Crystal record: LaSn2O6 (P-31m)

LaSn2O6 was modelled from LaPt2O6 (P-31m) by replacing Pt by Sn.

The geometry is from r2SCAN (our DFT code, 500 eV cutoff) under symmetry constraints. Values from the hybrid HSE06 (our DFT code), PBEsol (our DFT code) and the machine-learned potential SevenNet-l3i5 follow a separate relaxation.

Computing times, on virtual CPUs of a shared AMD EPYC server
Method | k-points | One run
r2SCAN (our DFT code) | 7×7×6 | 42 s on 1 CPU
PBEsol (our DFT code) | 7×7×6 | 20 s on 1 CPU
OFR2 (VASP) | 7×7×6 | not given
LAK (VASP) | 7×7×6 | not given
HSE06 (our DFT code) | 7×7×6 | 50 s on 4 CPUs
SevenNet-l3i5 | n/a | under 1 s on 1 CPU
One run is the wall time to compute the 9-atom cell from scratch, at fixed geometry with those k-points, plus any analysis of its bands, orbitals and charges, which differs between methods.

HSE06 tends to make a metal's bands too wide and its moments too large, so a GGA is often nearer to measurement. The density of states is a broadened average over interpolated bands, and can be 20% or more from the value at the Fermi level itself.

The crystal is trigonal (P-31m). Its primitive cell in extended XYZ format, in Å:
9
Lattice="5.4423 0 0 -2.7211 4.7132 0 0 0 5.1112" pbc="T T T"
O 1.98 0 1.44
O 3.463 0 3.672
O -0.99 1.714 1.44
O -1.731 2.999 3.672
O 1.731 2.999 1.44
O 0.99 1.714 3.672
La 0 0 0
Sn 0 3.142 2.556
Sn 2.721 1.571 2.556

Property | Method and value
Formation energy (eV/atom) | r2SCAN gives −2.134, HSE06 gives −1.889, PBEsol gives −2.005, SevenNet-l3i5 gives −1.978
Volume per atom (Å³) | r2SCAN gives 14.57, HSE06 gives 14.50, PBEsol gives 14.46, SevenNet-l3i5 gives 15.06
Bulk modulus (GPa) | PBEsol gives 120, SevenNet-l3i5 gives 112
Density of states at E_F (states/eV per atom) | r2SCAN gives 1.10, HSE06 gives 0.78, PBEsol gives 1.10
Shear modulus (GPa) | PBEsol gives 42, SevenNet-l3i5 gives 37
Debye temperature from elasticity (K) | PBEsol gives 362, SevenNet-l3i5 gives 344
Highest phonon at Γ (cm⁻¹) | HSE06 gives 627, PBEsol gives 603, SevenNet-l3i5 gives 575

It has no band gap in r2SCAN, and the states at the Fermi level are mainly O p. It has none in HSE06 either.

At 0 K, PBEsol finds no imaginary vibration in a supercell of 72 atoms.